Trigonal PbTaCSn from first principles

This crystal was derived from GeSiCSn (R3m; itself made from SiC by substitution) by replacing Ge by Pb, then replacing Si by Ta.

Method
r2SCAN+rVV10: meta-GGA DFT (our DFT code), gave the structure
rVV10: plane-wave DFT (our DFT code), relaxed for itself

Computing times, on virtual CPUs of a shared Intel Xeon (Granite Rapids) server
Method | k-points | One run
r2SCAN+rVV10 (our DFT code) | 13×13×13 | 2 min on 2 CPUs
r2SCAN+rVV10 (VASP) | 13×13×13 | not given
rVV10 (our DFT code) | 13×13×13 | 2.6 min on 1 CPU
MS2 (VASP) | 13×13×13 | not given
One run is the wall time to compute the 4-atom cell from scratch, at fixed geometry with those k-points, plus any analysis of its bands, orbitals and charges, which differs between methods.

A machine-learned potential finds that this structure, once disturbed, distorts and gains at least 97 meV per atom. The density of states is a broadened average over interpolated bands, and can be 20% or more from the value at the Fermi level itself. The formation energy's elemental references include diamond-cubic C. The Fermi velocity is from interpolated bands, which at times puts it 10 to 20% too low.

Structure
data_PbTaCSn
_symmetry_space_group_name_H-M 'R3m'
_symmetry_Int_Tables_number 160
_cell_length_a 3.362
_cell_length_b 3.362
_cell_length_c 27.386
_cell_angle_alpha 90
_cell_angle_beta 90
_cell_angle_gamma 120
loop_
_atom_site_label
_atom_site_fract_x
_atom_site_fract_y
_atom_site_fract_z
C1 0 0 0.0037
Ta1 0 0 0.3599
Pb1 0 0 0.4678
Sn1 0 0 0.9185

Stability
In r2SCAN+rVV10 it is unstable against its elements.

Properties
Formation energy (eV/atom): r2SCAN+rVV10 gives 0.294, rVV10 gives 0.285
Volume per atom (Å³): r2SCAN+rVV10 gives 22.34, rVV10 gives 23.50
Density of states at E_F (states/eV per atom): r2SCAN+rVV10 gives 0.45, rVV10 gives 0.48
Mean Fermi velocity (10⁵ m/s): r2SCAN+rVV10 gives 6.8, rVV10 gives 6.4

It has no band gap in r2SCAN+rVV10, and the states at the Fermi level are mainly Ta d and Pb p.